Orthorhombic BiLaO3 from first principles

BiLaO3 was modelled from GdScO3 (Pmm2; itself made from Gd2O3 by substitution) by replacing Gd by Bi, then replacing Sc by La.

Method
We optimised the atoms and lattice with plane-wave PBE+D3(BJ) in VASP, keeping the symmetry. We then ran r2SCAN+rVV10 (VASP) on the result. For comparison we relaxed it with the machine-learned potential SevenNet-0+D3(BJ).

Computing times, on virtual CPUs of a shared server
Method | k-points | One run
PBE+D3(BJ) (VASP) | 8×7×5 | 1.8 min on 1 CPU
r2SCAN+rVV10 (VASP) | 8×7×5 | 5.4 min on 1 CPU
SevenNet-0+D3(BJ) | n/a | under 1 s on 1 CPU
One run is the wall time to compute the 5-atom cell from scratch, at fixed geometry with those k-points, plus any analysis of its bands, orbitals and charges, which differs between methods.

A machine-learned potential finds that this structure, once disturbed, distorts and gains at least 75 meV per atom. Spin-orbit coupling is left out of the properties listed below, though the crystal holds Bi.

Structure
data_BiLaO3
_symmetry_space_group_name_H-M 'Pmm2'
_symmetry_Int_Tables_number 25
_cell_length_a 3.854
_cell_length_b 4.031
_cell_length_c 5.861
_cell_angle_alpha 90
_cell_angle_beta 90
_cell_angle_gamma 90
loop_
_atom_site_label
_atom_site_fract_x
_atom_site_fract_y
_atom_site_fract_z
O1 0 0 0.0189
O2 0.5 0.5 0.9913
O3 0 0 0.5223
La1 0.5 0 0.7637
Bi1 0 0.5 0.2038

Stability
At 0 K, PBE+D3(BJ) finds it unstable, with imaginary vibration at the zone centre (down to 132i cm⁻¹).

Properties
Band gap (eV): PBE+D3(BJ) gives 1.26, r2SCAN+rVV10 gives 1.42
Formation energy (eV/atom): PBE+D3(BJ) gives −2.250, SevenNet-0+D3(BJ) gives −2.289
Volume per atom (Å³): PBE+D3(BJ) gives 18.21, SevenNet-0+D3(BJ) gives 18.17
Harmonic-mean electron mass (m_e): PBE+D3(BJ) gives 0.385, r2SCAN+rVV10 gives 0.375
Harmonic-mean hole mass (m_e): PBE+D3(BJ) gives 3.66, r2SCAN+rVV10 gives 3.40

In PBE+D3(BJ) the gap is indirect; the valence edge is mainly O p.